Relaxed structures: TaWMo

Films of TaWMo with (110) faces were cut to different thicknesses. Each has the bulk's composition, and bare surfaces. Indices refer to the conventional cell of the ordered crystal (Fmm2). The in-plane lattice was held at the bulk's, and all atoms relaxed.

The (110) surface of TaWMo (Fmm2), 3.9 Å film, relaxed in PBE (VASP):
9
Lattice="2.8002 0 0 0 13.5507 0 0 0 15.6309" pbc="T T F"
Ta 1.971 2.261 6.592
W 1.991 6.701 6.686
Mo 2.02 11.366 6.713
W 0.959 0.049 7.815
Mo 0.959 4.488 7.815
Ta 0.959 9.011 7.815
W 2.727 6.701 8.945
Mo 2.698 11.366 8.918
Ta 2.747 2.261 9.039

The (110) surface of TaWMo (Fmm2), 5.3 Å film, relaxed in PBE (VASP):
12
Lattice="2.8002 0 0 0 13.5507 0 0 0 16.9463" pbc="T T F"
Ta 2.089 2.288 6.675
W 2.068 6.641 6.708
Mo 2.029 11.408 6.656
Ta 0.917 9.022 7.672
W 1.025 0.02 7.844
Mo 1.074 4.497 7.927
Mo 2.723 11.273 9.019
W 2.772 6.796 9.102
Ta 0.08 2.247 9.274
W 1.73 13.416 10.238
Mo 1.768 4.632 10.29
Ta 1.708 9.064 10.272

The (110) surface of TaWMo (Fmm2), 6.6 Å film, relaxed in PBE (VASP):
15
Lattice="2.8002 0 0 0 13.5507 0 0 0 18.2617" pbc="T T F"
Ta 1.98 2.249 6.593
W 1.932 6.691 6.689
Mo 1.95 11.388 6.676
Mo 1.009 4.538 7.822
Ta 0.937 9.043 7.768
W 0.999 13.521 7.842
Ta 0.038 2.264 9.131
W 0.038 6.759 9.131
Mo 0.038 11.3 9.131
Mo 1.868 4.538 10.44
W 1.877 13.521 10.42
Ta 1.939 9.043 10.494
W 0.945 6.691 11.573
Mo 0.926 11.388 11.586
Ta 0.897 2.249 11.668
